Computed properties of Sc4Ru (I4/m)

This crystal was derived from Zr4Ru (I4/m) by replacing Zr by Sc.

Method
Structure relaxed by r2SCAN in a DFT program. Relaxed separately: the hybrid HSE06, PBEsol and the machine-learned potential PET-MAD-S 1.6.

Computing times, on virtual CPUs of a shared Intel Xeon server
Method | k-points | One run
r2SCAN | 12×12×12 | 2.5 min on 1 CPU
PBEsol | 12×12×12 | 1.8 min on 1 CPU
r2SCAN+SOC | 12×12×12 | 92 s on 4 CPUs
HSE06 | 10×10×10 | 44 s on 12 CPUs
PET-MAD-S 1.6 | n/a | under 1 s on 1 CPU
PBEsol+DMFT (w2dynamics) | 12×12×12 | not given
One run is the wall time to compute the 5-atom cell from scratch, at fixed geometry with those k-points, plus any analysis of its bands, orbitals and charges, which differs between methods. DMFT's k-points and times are for primitive cells, which can have fewer atoms, and one run covers its bands and all the iterations of its loop.

HSE06 tends to make a metal's bands too wide and its moments too large, so a GGA is often nearer to measurement. The density of states is a broadened average over interpolated bands, and can be 20% or more from the value at the Fermi level itself.

Properties
Property | r2SCAN | HSE06 | PBEsol | PET-MAD-S 1.6
Formation energy (eV/atom) | −0.314 | −0.380 | −0.271 | −0.332
Volume per atom (Å³) | 21.66 | 21.76 | 20.75 | 21.63
Bulk modulus (GPa) | n/a | n/a | 70 | 65
Density of states at E_F (states/eV per atom) | 1.01 | 0.62 | 1.11 | n/a
Shear modulus (GPa) | n/a | n/a | 32 | 26
Debye temperature from elasticity (K) | n/a | n/a | 325 | 296
Highest phonon at Γ (cm⁻¹) | 264 | n/a | 265 | 273

It has no band gap in r2SCAN, and the states at the Fermi level are mainly Sc d. It has none in HSE06 either. Dynamical mean-field theory (PBEsol+DMFT in w2dynamics; U = 4.7 eV and J = 0.62 eV on Ru d) describes the paramagnet at 600 K. Such results depend on U and J. The paramagnet is a Fermi liquid. It has a mass enhancement of 1.0 and no large unscreened d moment.

Stability
At 0 K, r2SCAN finds no imaginary vibration at the zone centre.

Structure
The crystal is tetragonal (I4/m). Its primitive cell in JSON:
{"lattice_angstrom": [[-4.0672, 4.0672, 1.6367], [4.0672, -4.0672, 1.6367], [4.0672, 4.0672, -1.6367]], "species": ["Sc", "Sc", "Sc", "Sc", "Ru"], "fractional": [[0.2402, 0.4215, 0.6617], [0.7598, 0.5785, 0.3383], [0.5785, 0.2402, 0.8187], [0.4215, 0.7598, 0.1813], [0.0, 0.0, 0.0]]}